Relaxed structures: RuCuAl4

In RuCuAl4, every Ru atom was replaced by Ni or Rh. Each began in the structure of RuCuAl4, and the atoms and the lattice relaxed within its symmetry.

RuCuAl4 (C2/m), unstable to distortion according to a learned potential, relaxed in PBEsol (our DFT code):
{"group": "C2/m", "cell": {"a": 8.847, "b": 3.173, "c": 6.324, "beta": 110.76}, "sites": [["Al", "4i", 0.1549, 0.5, 0.8303], ["Al", "4i", 0.1627, 0.5, 0.3295], ["Cu", "2a", 0, 0, 0], ["Ru", "2c", 0, 0, 0.5]]}

RuCuAl4 (C2/m), unstable to distortion according to a learned potential, relaxed in r2SCAN+rVV10 (our DFT code):
{"group": "C2/m", "cell": {"a": 8.88, "b": 3.161, "c": 6.279, "beta": 110.56}, "sites": [["Al", "4i", 0.1548, 0.5, 0.8308], ["Al", "4i", 0.1626, 0.5, 0.3286], ["Cu", "2a", 0, 0, 0], ["Ru", "2c", 0, 0, 0.5]]}

RuCuAl4 (C2/m), unstable to distortion according to a learned potential, relaxed in HSE06 (our DFT code):
{"group": "C2/m", "cell": {"a": 8.857, "b": 3.153, "c": 6.41, "beta": 110.94}, "sites": [["Al", "4i", 0.1559, 0.5, 0.8277], ["Al", "4i", 0.1621, 0.5, 0.3322], ["Cu", "2a", 0, 0, 0], ["Ru", "2c", 0, 0, 0.5]]}

RuCuAl4 (C2/m), unstable to distortion according to a learned potential, relaxed in HSE12s (our DFT code):
{"group": "C2/m", "cell": {"a": 8.873, "b": 3.138, "c": 6.401, "beta": 110.86}, "sites": [["Al", "4i", 0.156, 0.5, 0.8269], ["Al", "4i", 0.1616, 0.5, 0.3328], ["Cu", "2a", 0, 0, 0], ["Ru", "2c", 0, 0, 0.5]]}

RuCuAl4 (C2/m), unstable to distortion according to a learned potential, relaxed in LDA (SIESTA):
{"group": "C2/m", "cell": {"a": 8.779, "b": 3.153, "c": 6.263, "beta": 110.74}, "sites": [["Al", "4i", 0.1554, 0.5, 0.8314], ["Al", "4i", 0.1631, 0.5, 0.3287], ["Cu", "2a", 0, 0, 0], ["Ru", "2c", 0, 0, 0.5]]}

NiCuAl4 (C2/m), relaxed in r2SCAN (our DFT code):
{"group": "C2/m", "cell": {"a": 8.457, "b": 3.643, "c": 5.632, "beta": 109.38}, "sites": [["Al", "4i", 0.1594, 0.5, 0.8272], ["Al", "4i", 0.1634, 0.5, 0.334], ["Cu", "2a", 0, 0, 0], ["Ni", "2c", 0, 0, 0.5]]}

NiCuAl4 (C2/m), relaxed in PBEsol (our DFT code):
{"group": "C2/m", "cell": {"a": 8.455, "b": 3.642, "c": 5.647, "beta": 109.45}, "sites": [["Al", "4i", 0.159, 0.5, 0.827], ["Al", "4i", 0.1634, 0.5, 0.3338], ["Cu", "2a", 0, 0, 0], ["Ni", "2c", 0, 0, 0.5]]}

NiCuAl4 (C2/m), relaxed in r2SCAN+rVV10 (our DFT code):
{"group": "C2/m", "cell": {"a": 8.444, "b": 3.635, "c": 5.619, "beta": 109.37}, "sites": [["Al", "4i", 0.1594, 0.5, 0.8272], ["Al", "4i", 0.1634, 0.5, 0.3339], ["Cu", "2a", 0, 0, 0], ["Ni", "2c", 0, 0, 0.5]]}

NiCuAl4 (C2/m), relaxed in HSE06 (our DFT code):
{"group": "C2/m", "cell": {"a": 8.333, "b": 3.659, "c": 5.86, "beta": 110.57}, "sites": [["Al", "4i", 0.162, 0.5, 0.8258], ["Al", "4i", 0.1646, 0.5, 0.337], ["Cu", "2a", 0, 0, 0], ["Ni", "2c", 0, 0, 0.5]]}

NiCuAl4 (C2/m), relaxed in HSE12s (our DFT code):
{"group": "C2/m", "cell": {"a": 8.392, "b": 3.635, "c": 5.845, "beta": 110.31}, "sites": [["Al", "4i", 0.1616, 0.5, 0.8249], ["Al", "4i", 0.1638, 0.5, 0.3376], ["Cu", "2a", 0, 0, 0], ["Ni", "2c", 0, 0, 0.5]]}

NiCuAl4 (C2/m), relaxed in LDA (SIESTA):
{"group": "C2/m", "cell": {"a": 8.388, "b": 3.606, "c": 5.583, "beta": 109.39}, "sites": [["Al", "4i", 0.1589, 0.5, 0.8269], ["Al", "4i", 0.1635, 0.5, 0.3339], ["Cu", "2a", 0, 0, 0], ["Ni", "2c", 0, 0, 0.5]]}

RhCuAl4 (C2/m), relaxed in PBEsol (our DFT code):
{"group": "C2/m", "cell": {"a": 8.555, "b": 3.554, "c": 5.898, "beta": 110.19}, "sites": [["Al", "4i", 0.1589, 0.5, 0.8305], ["Al", "4i", 0.1632, 0.5, 0.3303], ["Cu", "2a", 0, 0, 0], ["Rh", "2c", 0, 0, 0.5]]}

RhCuAl4 (C2/m), relaxed in r2SCAN+rVV10 (our DFT code):
{"group": "C2/m", "cell": {"a": 8.558, "b": 3.567, "c": 5.829, "beta": 109.96}, "sites": [["Al", "4i", 0.1591, 0.5, 0.831], ["Al", "4i", 0.1633, 0.5, 0.3299], ["Cu", "2a", 0, 0, 0], ["Rh", "2c", 0, 0, 0.5]]}

RhCuAl4 (C2/m), relaxed in HSE06 (our DFT code):
{"group": "C2/m", "cell": {"a": 8.565, "b": 3.565, "c": 5.943, "beta": 110.33}, "sites": [["Al", "4i", 0.159, 0.5, 0.828], ["Al", "4i", 0.1635, 0.5, 0.333], ["Cu", "2a", 0, 0, 0], ["Rh", "2c", 0, 0, 0.5]]}

RhCuAl4 (C2/m), relaxed in HSE12s (our DFT code):
{"group": "C2/m", "cell": {"a": 8.575, "b": 3.564, "c": 5.918, "beta": 110.2}, "sites": [["Al", "4i", 0.1588, 0.5, 0.8274], ["Al", "4i", 0.1636, 0.5, 0.3334], ["Cu", "2a", 0, 0, 0], ["Rh", "2c", 0, 0, 0.5]]}

RhCuAl4 (C2/m), relaxed in LDA (SIESTA):
{"group": "C2/m", "cell": {"a": 8.498, "b": 3.528, "c": 5.843, "beta": 110.15}, "sites": [["Al", "4i", 0.1591, 0.5, 0.8315], ["Al", "4i", 0.1633, 0.5, 0.3295], ["Cu", "2a", 0, 0, 0], ["Rh", "2c", 0, 0, 0.5]]}
